Relaxed structures: BaSrRu2O6

One point defect at a time was put into BaSrRu2O6: O vacancy (site 1 of 3); Ru vacancy. The perfect cell has 30 atoms. Its lattice was held, and the atoms relaxed.

A neutral O vacancy (site 1 of 3) in BaSrRu2O6 (Imm2), 30-atom cell, spin-polarized, relaxed in PBE:
29
Lattice="0 0 -5.691 0 7.9791 0 8.4693 -3.9895 2.8455" pbc="T T T"
Ba 0 3.972 -5.653
O 1.285 6.047 -4.367
O 4.182 -1.802 -4.268
O 1.559 2.042 -4.086
O 5.443 3.99 -2.995
Ru 5.641 -1.992 -2.856
Ba 2.841 -0.03 -2.865
Sr 2.853 4.055 -2.91
Ru 0.055 1.989 -2.792
Ru 5.611 1.992 -2.841
Sr 8.404 3.901 -2.802
O 0.138 0.029 -2.571
O 5.739 -0.002 -2.601
O 7.134 -2.241 -1.607
O 3.976 2.089 -1.623
O 1.542 5.713 -1.561
O 4.31 -1.965 -1.34
O 6.941 2.149 -1.302
O 2.541 0.036 -0.171
O 8.359 -0.012 -0.063
Sr 5.717 -0.078 -0.024
Ru 2.844 1.983 0.02
Ru 8.467 1.993 0.036
Ba 5.632 4.011 -0.005
Ru 2.789 5.999 -0.018
O 2.877 3.988 0.166
O 4.493 1.712 1.234
O 6.991 -1.924 1.349
O 7.221 2.017 1.611

A neutral Ru vacancy in BaSrRu2O6 (Imm2), 30-atom cell, spin-polarized, relaxed in PBE:
29
Lattice="0 0 -5.691 0 7.9791 0 8.4693 -3.9895 2.8455" pbc="T T T"
O 1.29 6.268 -4.362
O 1.211 1.86 -4.19
O 4.435 1.86 -4.19
O 5.697 3.985 -3.043
Ru 5.629 -1.994 -2.871
Ba 2.823 0.093 -2.907
Ru 0.018 5.985 -2.871
Ru 5.694 1.985 -2.83
Sr 2.823 3.721 -2.799
O 5.693 -0.008 -2.55
O 1.522 5.742 -1.561
O 4.124 5.742 -1.561
O 1.289 2.086 -1.529
O 4.357 2.086 -1.529
O 6.948 -2.153 -1.429
O 7.099 2.148 -1.378
O 8.419 -0.005 -0.197
O 2.823 -0.178 -0.111
Ru 2.823 5.978 -0.119
Ru 8.422 -2.005 0.015
Sr 0.095 0.133 0.001
Sr 5.551 0.133 0.001
Ba 0.101 3.933 0.011
Ba 5.545 3.933 0.011
O 8.422 3.982 0.295
O 2.823 4.252 0.482
O 4.356 -1.711 1.329
O 7.167 1.837 1.417
O 7.017 -1.842 1.468
